Relaxed structures: NbMoS2Se2

One point defect at a time was put into NbMoS2Se2: S vacancy; S-on-Se antisite; Mo-on-Nb antisite. The perfect cell has 24 atoms. Its lattice was held, and the atoms relaxed.

A neutral S vacancy in NbMoS2Se2 (P-6m2), 24-atom cell, relaxed in PBE+D3(BJ) (VASP):
{"group": "P3m1", "cell": {"a": 6.58, "c": 12.216}, "sites": [["Mo", "1a", 0, 0, 0.0002], ["Mo", "3d", 0, 0.5, 0.9999], ["Nb", "1b", "1/3", "2/3", 0.504], ["Nb", "3d", 0.3616, 0.1808, 0.5023], ["S", "1a", 0, 0, 0.6002], ["S", "3d", 0.0044, 0.5022, 0.3711], ["S", "3d", 0.5011, 0.0022, 0.6344], ["Se", "1b", "1/3", "2/3", 0.1366], ["Se", "1b", "1/3", "2/3", 0.8637], ["Se", "3d", 0.3324, 0.1662, 0.8635], ["Se", "3d", 0.3332, 0.1666, 0.1367]]}

A neutral S-on-Se antisite in NbMoS2Se2 (P-6m2), 24-atom cell, relaxed in PBE+D3(BJ) (VASP):
{"group": "P3m1", "cell": {"a": 6.58, "c": 12.216}, "sites": [["Mo", "1c", "2/3", "1/3", 0.0016], ["Mo", "3d", 0.1649, 0.3298, 0.0017], ["Nb", "1a", 0, 0, 0.4995], ["Nb", "3d", 0.0012, 0.5006, 0.4997], ["S", "1a", 0, 0, 0.1242], ["S", "1c", "2/3", "1/3", 0.3718], ["S", "1c", "2/3", "1/3", 0.6278], ["S", "3d", 0.1665, 0.333, 0.371], ["S", "3d", 0.1665, 0.3331, 0.6282], ["Se", "1a", 0, 0, 0.8625], ["Se", "3d", 0.0001, 0.5001, 0.1381], ["Se", "3d", 0.0004, 0.5002, 0.8654]]}

A neutral Mo-on-Nb antisite in NbMoS2Se2 (P-6m2), 24-atom cell, relaxed in PBE+D3(BJ) (VASP):
{"group": "P-6m2", "cell": {"a": 6.58, "c": 12.216}, "sites": [["Mo", "1b", 0, 0, 0.5], ["Mo", "1e", "2/3", "1/3", 0], ["Mo", "3j", 0.1666, 0.3333, 0], ["Nb", "3k", 0.5027, 0.0054, 0.5], ["S", "2i", "2/3", "1/3", 0.3702], ["S", "6n", 0.1648, 0.3295, 0.3741], ["Se", "2g", 0, 0, 0.1367], ["Se", "6n", 0.0001, 0.5, 0.1366]]}
